Relaxed structures: TiPt8

In TiPt8, one Pt atom in 24 (next to 10 Pt and 2 Ti) was replaced by Er or Lu. All runs used one cell of 27 atoms, in which the atoms and the lattice relaxed.

TiPt8 (I4/mmm), relaxed in HISS:
{"group": "I4/mmm", "cell": {"a": 8.306, "c": 3.877}, "sites": [["Pt", "8h", 0.1612, 0.1612, 0.5], ["Pt", "8i", 0, 0.329, 0], ["Ti", "2a", 0, 0, 0]]}

Lu substituting for Pt (next to 10 Pt and 2 Ti) in TiPt8 (I4/mmm), 1 in 24, relaxed in r2SCAN:
{"group": "Fmm2", "cell": {"a": 11.805, "b": 11.835, "c": 11.915}, "sites": [["Lu", "4a", 0, 0, 0.3224], ["Pt", "4a", 0, 0, 0.6636], ["Pt", "8c", 0, 0.1663, 0.8396], ["Pt", "8c", 0, 0.1674, 0.1606], ["Pt", "8d", 0.154, 0, 0.4984], ["Pt", "8d", 0.1674, 0, 0.1613], ["Pt", "8d", 0.1675, 0, 0.8365], ["Pt", "16e", 0.1622, 0.167, 0.3366], ["Pt", "16e", 0.1638, 0.1658, 0.9996], ["Pt", "16e", 0.1648, 0.1664, 0.6649], ["Ti", "4a", 0, 0, 0.9989], ["Ti", "8c", 0, 0.1755, 0.5088]]}

Lu substituting for Pt (next to 10 Pt and 2 Ti) in TiPt8 (I4/mmm), 1 in 24, relaxed in PBEsol:
{"group": "Fmm2", "cell": {"a": 11.741, "b": 11.769, "c": 11.829}, "sites": [["Lu", "4a", 0, 0, 0.3234], ["Pt", "4a", 0, 0, 0.6635], ["Pt", "8c", 0, 0.1664, 0.8391], ["Pt", "8c", 0, 0.1672, 0.1609], ["Pt", "8d", 0.1553, 0, 0.4987], ["Pt", "8d", 0.1672, 0, 0.1617], ["Pt", "8d", 0.1673, 0, 0.8362], ["Pt", "16e", 0.1627, 0.167, 0.3364], ["Pt", "16e", 0.1639, 0.1659, 0.9996], ["Pt", "16e", 0.1649, 0.1664, 0.665], ["Ti", "4a", 0, 0, 0.9992], ["Ti", "8c", 0, 0.175, 0.5082]]}

Lu substituting for Pt (next to 10 Pt and 2 Ti) in TiPt8 (I4/mmm), 1 in 24, relaxed in HISS:
{"group": "Fmm2", "cell": {"a": 11.74, "b": 11.749, "c": 11.856}, "sites": [["Lu", "4a", 0, 0, 0.6778], ["Pt", "4a", 0, 0, 0.3362], ["Pt", "8c", 0, 0.1536, 0.5013], ["Pt", "8c", 0, 0.167, 0.1635], ["Pt", "8c", 0, 0.1674, 0.8388], ["Pt", "8d", 0.1664, 0, 0.1601], ["Pt", "8d", 0.1673, 0, 0.8397], ["Pt", "16e", 0.1659, 0.1635, 0.0005], ["Pt", "16e", 0.1664, 0.1645, 0.3352], ["Pt", "16e", 0.1671, 0.1624, 0.6634], ["Ti", "4a", 0, 0, 0.0019], ["Ti", "8d", 0.1763, 0, 0.4904]]}

Lu substituting for Pt (next to 10 Pt and 2 Ti) in TiPt8 (I4/mmm), 1 in 24, relaxed in HSE06:
{"group": "Fmm2", "cell": {"a": 11.783, "b": 11.784, "c": 11.887}, "sites": [["Lu", "4a", 0, 0, 0.3224], ["Pt", "4a", 0, 0, 0.6638], ["Pt", "8c", 0, 0.1664, 0.8398], ["Pt", "8c", 0, 0.1674, 0.1604], ["Pt", "8d", 0.1539, 0, 0.4987], ["Pt", "8d", 0.1672, 0, 0.8364], ["Pt", "8d", 0.1674, 0, 0.1612], ["Pt", "16e", 0.1624, 0.1671, 0.3365], ["Pt", "16e", 0.1636, 0.1659, 0.9995], ["Pt", "16e", 0.1646, 0.1664, 0.6648], ["Ti", "4a", 0, 0, 0.9983], ["Ti", "8c", 0, 0.1763, 0.5095]]}
